Crystal record: TlS2VO8 (P-1)

The starting structure is Materials Project mp-1208013.

VASP relaxed the atoms and the lattice in PBE+U, with PBE PAW potentials (O, S, V_pv, Tl_d), a 520 eV cutoff, Gaussian smearing of 0.05 eV, U = 3.25 eV on V d and 5×5×3 k-points along the computed cell's own vectors. r2SCAN was run once at that geometry, with no U, from the same starting spins. The spins are collinear and spin–orbit coupling is left out, so no moment has an orbital part. An atom's moment is the part within a sphere round it, so the atoms' moments needn't add up to the cell's. In a test, such moments on V to Ni lay typically 0.2 to 0.4 μB from measured ordered moments. In a test, a search of spin orders like the one below ended with antiparallel spins for three in four known antiferromagnets, and with parallel ones for seven in eight ferromagnets.

Computing times, on virtual CPUs of a shared server
Method | k-points | Work | Runs | Total CPU time
PBE+U (VASP) | 5×5×3 | 1 cell of 12 atoms, relaxed | 41 | 11 h
r2SCAN (VASP) | 5×5×3 | 1 cell of 12 atoms, fixed geometry | 1 | 26 min
A total includes any relaxation, mostly from another method's geometry, and further runs for band edges, spin states, other properties or references, whose cells and meshes can differ.

The relaxed crystal lies within 0.1 Å of the higher symmetry C2/m. In a test of crystals so near a higher symmetry, about one in twenty had stopped over 1 meV per atom short of its minimum. The PBE+U formation energy is against the pure elements, each relaxed by the same method but with no U on V. It includes the fitted corrections of Wang et al. (2021) that the Materials Project uses: −0.687 eV for each O and −1.700 eV for each V. In a test on known compounds, such values lay typically 0.05 eV per atom from measured enthalpies, and over 0.18 in one case of ten. It doesn't show whether the crystal is stable against other compounds.

Property | Method and value
Net spin moment of the 12-atom cell | PBE+U gives 2.00 μB, r2SCAN gives 2.00 μB
Formation energy | PBE+U gives −2.007 eV/atom
Volume | PBE+U gives 15.49 Å³ per atom

In PBE+U the state given has parallel spins, and a gap at the computed k-points. Its spins started with sizes of 3 μB on V. The crystal was first relaxed from a start with parallel spins, and two other patterns of signs were then tried at that geometry. The first state was taken further. The nearest other had antiparallel spins that cancel, and lay within 1 meV per atom of V of it, above or below. So small a difference leaves the true order open. While the symmetry was kept, the lowest of these states had partly filled d levels and no gap. So it was relaxed again with no symmetry, which lets the d orbitals fill otherwise. That lowered it by 62 meV per atom, and gave the structure and values here. The orders weren't compared again. Any distortions of under 0.02 Å were then averaged out. The crystal started in the space group P321 and ended in P-1. That change may belong to this one state at 0 K, and need not be seen in a sample.

The crystal is triclinic, P-1 (No. 2), with a = 4.981 Å, b = 4.988 Å, c = 8.399 Å, α = 86.7°, β = 86.8°, γ = 63.2°. These and the sites are of the conventional cell, and the computed one has 12 atoms.

Element | Site | Position | Spin moment in PBE+U (μB) | Spin moment in r2SCAN (μB)
O | 2i | 0.2394, 0.1996, 0.3299 | −0.01 | −0.01
O | 2i | 0.2349, 0.7363, 0.4327 | 0.00 | 0.01
O | 2i | 0.2988, 0.2665, 0.6715 | −0.01 | −0.01
O | 2i | 0.3127, 0.8171, 0.1445 | 0.00 | 0.00
S | 2i | 0.6342, 0.1339, 0.6929 | 0.01 | 0.01
V | 1g | 0, 1/2, 1/2 | 1.90 | 1.86
Tl | 1c | 0, 1/2, 0 | 0.00 | 0.00